Relaxed structures: Mg2AuIn

In Mg2AuIn, every Au atom was replaced by Cu, Zn or Pd. Each began in the structure of Mg2AuIn, and the atoms and the lattice relaxed within its symmetry.

Mg2AuIn (Cmmm), relaxed in PBEsol (our DFT code):
{"group": "Cmmm", "cell": {"a": 6.165, "b": 7.488, "c": 3.378}, "sites": [["Au", "2c", 0, 0.5, 0.5], ["In", "2d", 0, 0, 0.5], ["Mg", "4e", 0.25, 0.25, 0]]}

Mg2AuIn (Cmmm), relaxed in vdW-DF3-opt1 (Quantum ESPRESSO):
{"group": "Cmmm", "cell": {"a": 6.213, "b": 7.365, "c": 3.419}, "sites": [["Au", "2c", 0, 0.5, 0.5], ["In", "2d", 0, 0, 0.5], ["Mg", "4e", 0.25, 0.25, 0]]}

Mg2AuIn (Cmmm), relaxed in r2SCAN+rVV10 (our DFT code):
{"group": "Cmmm", "cell": {"a": 6.187, "b": 7.372, "c": 3.413}, "sites": [["Au", "2c", 0, 0.5, 0.5], ["In", "2d", 0, 0, 0.5], ["Mg", "4e", 0.25, 0.25, 0]]}

Mg2AuIn (Cmmm), relaxed in LDA (SIESTA):
{"group": "Cmmm", "cell": {"a": 6.242, "b": 7.244, "c": 3.342}, "sites": [["Au", "2c", 0, 0.5, 0.5], ["In", "2d", 0, 0, 0.5], ["Mg", "4e", 0.25, 0.25, 0]]}

Mg2CuIn (Cmmm), unstable to distortion according to a learned potential, relaxed in PBEsol (our DFT code):
{"group": "Cmmm", "cell": {"a": 6.056, "b": 7.437, "c": 3.326}, "sites": [["Cu", "2c", 0, 0.5, 0.5], ["In", "2d", 0, 0, 0.5], ["Mg", "4e", 0.25, 0.25, 0]]}

Mg2CuIn (Cmmm), unstable to distortion according to a learned potential, relaxed in vdW-DF3-opt1 (Quantum ESPRESSO):
{"group": "Cmmm", "cell": {"a": 6.053, "b": 7.401, "c": 3.33}, "sites": [["Cu", "2c", 0, 0.5, 0.5], ["In", "2d", 0, 0, 0.5], ["Mg", "4e", 0.25, 0.25, 0]]}

Mg2CuIn (Cmmm), unstable to distortion according to a learned potential, relaxed in r2SCAN+rVV10 (our DFT code):
{"group": "Cmmm", "cell": {"a": 6.085, "b": 7.359, "c": 3.342}, "sites": [["Cu", "2c", 0, 0.5, 0.5], ["In", "2d", 0, 0, 0.5], ["Mg", "4e", 0.25, 0.25, 0]]}

Mg2CuIn (Cmmm), unstable to distortion according to a learned potential, relaxed in LDA (SIESTA):
{"group": "Cmmm", "cell": {"a": 6.05, "b": 7.287, "c": 3.277}, "sites": [["Cu", "2c", 0, 0.5, 0.5], ["In", "2d", 0, 0, 0.5], ["Mg", "4e", 0.25, 0.25, 0]]}

Mg2ZnIn (Cmmm), relaxed in PBEsol (our DFT code):
{"group": "Cmmm", "cell": {"a": 6.005, "b": 8.338, "c": 3.201}, "sites": [["In", "2d", 0, 0, 0.5], ["Mg", "4e", 0.25, 0.25, 0], ["Zn", "2c", 0, 0.5, 0.5]]}

Mg2ZnIn (Cmmm), relaxed in vdW-DF3-opt1 (Quantum ESPRESSO):
{"group": "Cmmm", "cell": {"a": 6.006, "b": 8.308, "c": 3.212}, "sites": [["In", "2d", 0, 0, 0.5], ["Mg", "4e", 0.25, 0.25, 0], ["Zn", "2c", 0, 0.5, 0.5]]}

Mg2ZnIn (Cmmm), relaxed in r2SCAN+rVV10 (our DFT code):
{"group": "Cmmm", "cell": {"a": 6.004, "b": 8.348, "c": 3.19}, "sites": [["In", "2d", 0, 0, 0.5], ["Mg", "4e", 0.25, 0.25, 0], ["Zn", "2c", 0, 0.5, 0.5]]}

Mg2ZnIn (Cmmm), relaxed in LDA (SIESTA):
{"group": "Cmmm", "cell": {"a": 5.953, "b": 8.221, "c": 3.138}, "sites": [["In", "2d", 0, 0, 0.5], ["Mg", "4e", 0.25, 0.25, 0], ["Zn", "2c", 0, 0.5, 0.5]]}

Mg2PdIn (P4/mmm), relaxed in PBEsol (our DFT code):
{"group": "P4/mmm", "cell": {"a": 4.394, "c": 3.782}, "sites": [["In", "1b", 0, 0, 0.5], ["Mg", "2f", 0, 0.5, 0], ["Pd", "1d", 0.5, 0.5, 0.5]]}

Mg2PdIn (P4/mmm), relaxed in vdW-DF3-opt1 (Quantum ESPRESSO):
{"group": "P4/mmm", "cell": {"a": 4.412, "c": 3.757}, "sites": [["In", "1b", 0, 0, 0.5], ["Mg", "2f", 0, 0.5, 0], ["Pd", "1d", 0.5, 0.5, 0.5]]}

Mg2PdIn (P4/mmm), relaxed in r2SCAN+rVV10 (our DFT code):
{"group": "P4/mmm", "cell": {"a": 4.401, "c": 3.782}, "sites": [["In", "1b", 0, 0, 0.5], ["Mg", "2f", 0, 0.5, 0], ["Pd", "1d", 0.5, 0.5, 0.5]]}

Mg2PdIn (P4/mmm), relaxed in LDA (SIESTA):
{"group": "P4/mmm", "cell": {"a": 4.367, "c": 3.732}, "sites": [["In", "1b", 0, 0, 0.5], ["Mg", "2f", 0, 0.5, 0], ["Pd", "1d", 0.5, 0.5, 0.5]]}

Mg2ZnIn (Cmmm), held on the lattice of Mg2AuIn, relaxed in r2SCAN (our DFT code):
{"group": "Cmmm", "cell": {"a": 6.208, "b": 7.442, "c": 3.416}, "sites": [["In", "2d", 0, 0, 0.5], ["Mg", "4e", 0.25, 0.25, 0], ["Zn", "2c", 0, 0.5, 0.5]]}

Mg2ZnIn (Cmmm), held on the lattice of Mg2AuIn, relaxed in PBEsol (our DFT code):
{"group": "Cmmm", "cell": {"a": 6.169, "b": 7.475, "c": 3.382}, "sites": [["In", "2d", 0, 0, 0.5], ["Mg", "4e", 0.25, 0.25, 0], ["Zn", "2c", 0, 0.5, 0.5]]}

Mg2ZnIn (Cmmm), held on the lattice of Mg2AuIn, relaxed in vdW-DF3-opt1 (Quantum ESPRESSO):
{"group": "Cmmm", "cell": {"a": 6.214, "b": 7.357, "c": 3.422}, "sites": [["In", "2d", 0, 0, 0.5], ["Mg", "4e", 0.25, 0.25, 0], ["Zn", "2c", 0, 0.5, 0.5]]}

Mg2ZnIn (Cmmm), held on the lattice of Mg2AuIn, relaxed in r2SCAN+rVV10 (our DFT code):
{"group": "Cmmm", "cell": {"a": 6.187, "b": 7.372, "c": 3.413}, "sites": [["In", "2d", 0, 0, 0.5], ["Mg", "4e", 0.25, 0.25, 0], ["Zn", "2c", 0, 0.5, 0.5]]}

Mg2ZnIn (Cmmm), held on the lattice of Mg2AuIn, relaxed in LDA (SIESTA):
{"group": "Cmmm", "cell": {"a": 6.255, "b": 7.234, "c": 3.34}, "sites": [["In", "2d", 0, 0, 0.5], ["Mg", "4e", 0.25, 0.25, 0], ["Zn", "2c", 0, 0.5, 0.5]]}
